Trigonal Ba3Al2MoO9 from first principles

This crystal was modelled from Sr3Al2MoO9 (P-3m1) by replacing Sr by Ba.

r2SCAN: meta-GGA DFT (our DFT code), gave the structure
HSE06: hybrid DFT (our DFT code), at the r2SCAN geometry
PBEsol: plane-wave DFT (our DFT code), relaxed for itself

Computing times, on virtual CPUs of a shared AMD EPYC server
Method | k-points | One run
r2SCAN (our DFT code) | 6×6×4 | 30 s on 1 CPU
PBEsol (our DFT code) | 6×6×4 | 32 s on 1 CPU
rMS-RPBEl (VASP) | 6×6×4 | not given
r2SCAN+D3(BJ)-ATM (our DFT code) | 6×6×4 | 24 s on 1 CPU
M08-HX (VASP) | 3×3×2 | not given
HSE06 (our DFT code) | 3×3×2 | 36 s on 1 CPU
One run is the wall time to compute the 15-atom cell from scratch, at fixed geometry with those k-points, plus any analysis of its bands, orbitals and charges, which differs between methods.

A static permittivity above about 25 can be sensitive to the pseudopotential for Ba. Programs then differ by 10 to 40%, and two that agree can share an error.

Property | r2SCAN | HSE06 | PBEsol
Band gap (eV) | 2.07 | 3.04 | 1.71
Formation energy (eV/atom) | −2.976 | n/a | −2.832
Volume per atom (Å³) | 12.36 | n/a | 12.15
Mean static permittivity | 61.0 | n/a | 34.1
Bulk modulus (GPa) | n/a | n/a | 155
Harmonic-mean electron mass (m_e) | 1.414 | n/a | 1.217

In r2SCAN the gap is indirect; the valence edge is mainly O p; the conduction edge is mainly Mo d and O p. M08-HX typically makes a semiconductor's gap 2.1 eV too wide. The hybrid M08-HX in the program VASP disagrees on the band gap, giving 6.14 eV.

At 0 K, r2SCAN finds no imaginary vibration at the zone centre.

data_Ba3Al2MoO9
_symmetry_space_group_name_H-M 'P-3m1'
_symmetry_Int_Tables_number 164
_cell_length_a 5.584
_cell_length_b 5.584
_cell_length_c 6.864
_cell_angle_alpha 90
_cell_angle_beta 90
_cell_angle_gamma 120
loop_
_atom_site_label
_atom_site_fract_x
_atom_site_fract_y
_atom_site_fract_z
O1 0 0.5 0
O2 0.3279 0.164 0.3374
Al1 0.6667 0.3333 0.1403
Ba1 0 0 0
Ba2 0.3333 0.6667 0.3275
Mo1 0 0 0.5